Computed properties of Ca8BiAsTe4Br2 (C222)

Ca8BiAsTe4Br2 was modelled from Ca4BiTe2Br (I4/mmm) by rearranging the Te and Bi atoms into a pattern of space group Cccm, then replacing 50% of the Bi by Sb in an ordered pattern, then replacing Sb by As.

HSE06: hybrid DFT (VASP), gave the structure
r2SCAN: meta-GGA DFT (VASP), relaxed for itself

Computing times, on virtual CPUs of a shared Intel Xeon server
Method | k-points | One run
HSE06 (VASP) | 2×2×2 | not given
r2SCAN (VASP) | 4×4×3 | not given
GLLB-SC (GPAW) | 4×4×3 | 6.5 min on 4 CPUs
MGGAC (VASP) | 4×4×3 | not given
CAM-B3LYP (VASP) | 2×2×2 | not given
One run is the wall time to compute the 16-atom cell from scratch, at fixed geometry with those k-points, plus any analysis of its bands, orbitals and charges, which differs between methods. Semilocal runs correct the energies, forces and stresses of HSE06 (VASP) for a coarse k-mesh, and a single run's time leaves them out.

Spin-orbit coupling is left out of the properties listed below, though the crystal holds Bi and Te. The formation energy's elemental references include the Br2 molecule. The HSE06 k-mesh is coarse, which can put its gap about 0.05 eV off.

The crystal is orthorhombic (C222). Its primitive cell in extended XYZ format, in Å:
16
Lattice="-3.1587 3.1587 -6.2725 3.1587 -3.1587 -6.2725 -6.3224 -6.3224 0" pbc="T T T"
Ca -3.162 -6.321 -6.284
Ca -3.16 -0.001 -6.057
Ca -6.321 -3.162 -6.261
Ca -0.001 -3.16 -6.488
Ca 0.024 -0.165 -9.438
Ca -3.185 -2.996 -3.166
Ca -0.165 0.024 -3.107
Ca -2.996 -3.185 -9.379
Br -0.033 -0.033 -6.273
Br -3.129 -3.129 0
Te -3.162 -6.321 -3.136
Te -0.001 -3.16 -3.136
Te -0.014 -0.014 0
Te -3.147 -3.147 -6.273
As -3.16 -0.001 -3.136
Bi -6.321 -3.162 -3.136

Property | Method and value
Band gap (eV) | HSE06 gives 1.45, r2SCAN gives 1.05
Formation energy (eV/atom) | HSE06 gives −1.687, r2SCAN gives −1.791
Volume per atom (Å³) | HSE06 gives 31.32, r2SCAN gives 31.25

In HSE06 the gap is direct; the valence edge is mainly Bi p and As p; the conduction edge is mainly Ca d. CAM-B3LYP typically makes a semiconductor's gap 2.5 eV too wide. The hybrid CAM-B3LYP in the program VASP disagrees on the band gap, giving 4.02 eV. GLLB-SC in the program GPAW disagrees on the band gap, giving 2.13 eV.

At 0 K, the machine-learned potential PET-OMat-S finds no imaginary vibration at the zone centre.